Relaxed structures: ZrSn2SSe5

The amount of N in ZrSn2SSe5 was varied, by putting it in place of one S atom in cells of 54 and 36 atoms. In each cell the atoms and the lattice relaxed.

ZrSn2SSe5 (Cm), relaxed in rVV10:
{"group": "Cm", "cell": {"a": 13.801, "b": 3.879, "c": 9.184, "beta": 103.76}, "sites": [["S", "2a", 0.0337, 0, 0.306], ["Se", "2a", 0.1306, 0.5, 0.0178], ["Se", "2a", 0.1904, 0.5, 0.6317], ["Se", "2a", 0.3179, 0, 0.3522], ["Se", "2a", 0.3473, 0, 0.9773], ["Se", "2a", 0.4827, 0.5, 0.7096], ["Sn", "2a", 0.172, 0.5, 0.3225], ["Sn", "2a", 0.3383, 0, 0.6599], ["Zr", "2a", 0.4872, 0.5, 0.0231]]}

ZrSn2SSe5 (Cm), relaxed in HSE06+D3(BJ):
{"group": "Cm", "cell": {"a": 13.516, "b": 3.747, "c": 8.879, "beta": 104.34}, "sites": [["S", "2a", 0.034, 0, 0.3093], ["Se", "2a", 0.1349, 0.5, 0.0189], ["Se", "2a", 0.1919, 0.5, 0.6356], ["Se", "2a", 0.3132, 0, 0.3531], ["Se", "2a", 0.3484, 0, 0.9768], ["Se", "2a", 0.4801, 0.5, 0.701], ["Sn", "2a", 0.1691, 0.5, 0.3263], ["Sn", "2a", 0.3373, 0, 0.6626], ["Zr", "2a", 0.4912, 0.5, 0.0164]]}

N substituting for S in ZrSn2SSe5 (Cm), 16.7% N, relaxed in r2SCAN+D3(BJ):
54
Lattice="0 11.3164 0 4.4029 -5.6582 8.8143 13.8629 0 0.1343" pbc="T T T"
Se 1.99 1.872 0.212
Se 1.99 9.444 0.212
Se 8.927 0 0.312
Se 8.928 3.774 0.303
Se 1.994 5.658 0.263
Se 8.928 7.543 0.303
Se 13.497 0 2.685
Se 6.506 1.891 2.657
Se 13.452 3.765 2.715
Se 6.51 5.658 2.664
Se 13.452 7.551 2.715
Se 6.506 9.425 2.657
Sn 8.363 3.773 3.04
Sn 8.363 7.543 3.04
Sn 15.331 -1.878 3.086
Sn 8.348 0 3.05
Sn 15.331 1.878 3.086
Sn 15.274 5.658 3.131
Se 3.405 0 3.242
Se 10.265 -1.88 3.33
Se 10.265 1.88 3.33
Se 3.36 3.815 3.277
Se 10.279 5.658 3.313
Se 3.36 7.501 3.277
Se 7.906 0 5.728
Se 7.912 3.784 5.714
Se 7.912 7.532 5.714
Se 14.93 -1.916 5.771
Se 14.93 1.916 5.771
Se 14.76 5.658 5.777
Sn 9.801 -1.886 6.007
Sn 16.788 0 6.038
Sn 9.801 1.886 6.007
Sn 9.818 5.658 5.992
S 4.701 -1.933 6.142
S 4.701 1.933 6.142
Sn 16.799 3.918 6.1
Sn 16.799 7.398 6.1
S 11.599 -3.764 6.207
S 11.598 0 6.212
S 11.599 3.764 6.207
N 4.123 5.658 6.454
Zr 4.503 5.658 8.408
Zr 11.487 -3.773 8.744
Zr 4.563 -1.898 8.658
Se 9.534 -1.887 8.675
Zr 11.483 0 8.742
Se 16.48 0 8.711
Zr 4.563 1.898 8.658
Se 9.534 1.887 8.675
Zr 11.487 3.773 8.744
Se 9.54 5.658 8.663
Se 16.452 -3.728 8.799
Se 16.452 3.728 8.799

N substituting for S in ZrSn2SSe5 (Cm), 16.7% N, relaxed in rVV10:
54
Lattice="0 11.5976 0 4.4875 -5.7988 9.0191 13.7005 0 0.3515" pbc="T T T"
Se 2.019 1.917 0.199
Se 2.019 9.681 0.199
Se 2.022 5.799 0.264
Se 8.879 0 0.413
Se 8.88 3.868 0.398
Se 8.88 7.73 0.398
Se 6.403 1.942 2.77
Se 6.412 5.799 2.778
Se 6.403 9.655 2.77
Se 13.319 0 2.924
Se 13.276 3.864 2.943
Se 13.276 7.733 2.943
Sn 8.298 3.867 3.229
Sn 8.298 7.73 3.229
Se 3.475 0 3.329
Sn 8.268 0 3.251
Sn 15.184 -1.931 3.377
Sn 15.184 1.931 3.377
Se 3.437 3.913 3.368
Sn 15.124 5.799 3.429
Se 3.437 7.684 3.368
Se 10.251 -1.921 3.537
Se 10.251 1.921 3.537
Se 10.275 5.799 3.506
Se 7.796 0 5.983
Se 7.806 3.891 5.955
Se 7.806 7.707 5.955
Se 14.763 -1.967 6.117
Se 14.763 1.967 6.117
Se 14.594 5.799 6.128
S 4.8 -1.976 6.3
Sn 9.736 -1.935 6.286
Sn 9.736 1.935 6.286
S 4.8 1.976 6.3
Sn 9.767 5.799 6.259
Sn 16.654 0 6.413
S 11.601 -3.85 6.478
S 11.6 0 6.485
S 11.601 3.85 6.478
Sn 16.682 4.023 6.482
Sn 16.682 7.574 6.482
N 4.195 5.799 6.642
Zr 4.607 5.799 8.608
Zr 4.687 -1.947 8.817
Zr 4.687 1.947 8.817
Zr 11.537 -3.868 9.014
Se 9.55 -1.934 9.01
Zr 11.532 0 9.006
Se 9.55 1.934 9.01
Zr 11.537 3.868 9.014
Se 9.558 5.799 8.989
Se 16.417 0 9.137
Se 16.388 -3.814 9.24
Se 16.388 3.814 9.24

N substituting for S in ZrSn2SSe5 (Cm), 25% N, relaxed in r2SCAN+D3(BJ):
36
Lattice="6.9013 -5.6539 0.071 -2.5107 3.7726 8.7352 -6.8994 -9.4212 -0.0772" pbc="T T T"
Se -4.923 -7.556 0.13
Se 1.999 -9.436 0.247
Se 1.974 -1.86 0.185
Se 2 -5.636 0.259
Se -0.401 0.017 2.522
Se -0.387 -11.307 2.61
Se -0.391 -7.529 2.596
Se -0.41 -3.794 2.576
Sn -5.431 -7.577 2.865
Sn 1.417 -1.861 2.919
Sn 1.454 -9.427 2.977
Sn 1.463 -5.63 3.002
Se -3.508 -9.468 3.192
Se -3.533 -5.669 3.159
Se 3.365 -7.532 3.26
Se 3.359 -3.71 3.267
Se -5.855 -7.582 5.553
Se -5.886 -3.783 5.57
Se 0.885 -1.872 5.589
Se 1.036 -5.604 5.664
Sn -3.994 -5.693 5.84
Sn -3.976 -9.569 5.86
Sn 2.914 -3.604 5.948
Sn -4.01 -1.857 5.858
S -2.212 -7.588 6.077
S -2.225 -3.777 6.07
S -2.233 0.061 6.06
N -2.796 -11.298 6.363
Zr -2.424 -11.3 8.315
Se -4.297 -5.637 8.521
Se -4.297 -1.893 8.516
Se -4.34 -9.372 8.576
Zr -2.383 -7.56 8.6
Zr -2.332 -3.763 8.603
Zr -2.368 0.036 8.577
Se 2.567 -3.806 8.663

N substituting for S in ZrSn2SSe5 (Cm), 25% N, relaxed in rVV10:
36
Lattice="6.8227 -5.7953 0.1862 -2.3393 3.8646 8.8288 -6.8229 -9.6592 -0.1878" pbc="T T T"
Se -4.824 -7.748 0.007
Se 2.016 -9.676 0.243
Se 2.021 -5.781 0.248
Se 2.003 -1.904 0.17
Se -0.41 0.017 2.545
Se -0.401 -11.593 2.628
Se -0.406 -7.712 2.612
Se -0.414 -3.895 2.589
Sn -5.327 -7.763 2.833
Sn 1.443 -1.912 2.99
Sn 1.462 -9.665 3.063
Se -3.378 -5.807 3.131
Sn 1.486 -5.774 3.088
Se -3.348 -9.708 3.177
Se 3.44 -7.728 3.36
Se 3.448 -3.806 3.357
Se -5.78 -7.769 5.572
Se -5.827 -3.891 5.593
Se 0.89 -1.926 5.718
Se 1.033 -5.739 5.803
Sn -3.852 -9.819 5.916
Sn -3.88 -5.838 5.892
Sn -3.913 -1.909 5.913
S -2.031 -7.771 6.127
S -2.059 -3.878 6.124
Sn 2.971 -3.689 6.111
S -2.058 0.055 6.109
N -2.643 -11.583 6.445
Zr -2.239 -11.59 8.41
Zr -2.185 -7.755 8.649
Se -4.121 -5.782 8.635
Se -4.12 -1.94 8.623
Zr -2.161 0.037 8.626
Se -4.166 -9.604 8.685
Zr -2.129 -3.863 8.658
Se 2.67 -3.911 8.896

N substituting for S in ZrSn2SSe5 (Cm), 25% N, relaxed in HSE06+D3(BJ):
36
Lattice="6.6441 -5.6109 0.1542 -2.3044 3.7507 8.5546 -6.5892 -9.2849 -0.1846" pbc="T T T"
Se -4.634 -7.42 0.022
Se 2.002 -9.312 0.213
Se 1.992 -5.569 0.229
Se 1.967 -1.842 0.18
Se -0.398 0.012 2.482
Se -0.362 -11.177 2.59
Se -0.374 -7.44 2.579
Se -0.402 -3.754 2.557
Sn -5.148 -7.461 2.732
Sn 1.471 -9.314 2.921
Sn 1.472 -5.562 2.95
Sn 1.405 -1.836 2.888
Se -3.225 -9.319 3.035
Se -3.269 -5.573 3.007
Se 3.362 -7.442 3.2
Se 3.345 -3.664 3.207
Se -5.562 -7.475 5.387
Se -5.614 -3.726 5.408
Se 0.894 -1.857 5.525
Se 1.048 -5.538 5.588
Sn -3.679 -9.425 5.683
Sn -3.723 -5.604 5.67
Sn -3.76 -1.816 5.696
S -1.951 -7.463 5.915
S -1.99 -3.706 5.91
Sn 2.913 -3.568 5.866
S -2.001 0.078 5.901
N -2.5 -11.139 6.166
Zr -2.153 -11.141 8.112
Se -4.07 -5.558 8.346
Se -4.083 -1.85 8.345
Se -4.081 -9.258 8.375
Zr -2.17 -7.445 8.433
Zr -2.144 -3.695 8.438
Zr -2.179 0.059 8.41
Se 2.531 -3.76 8.562
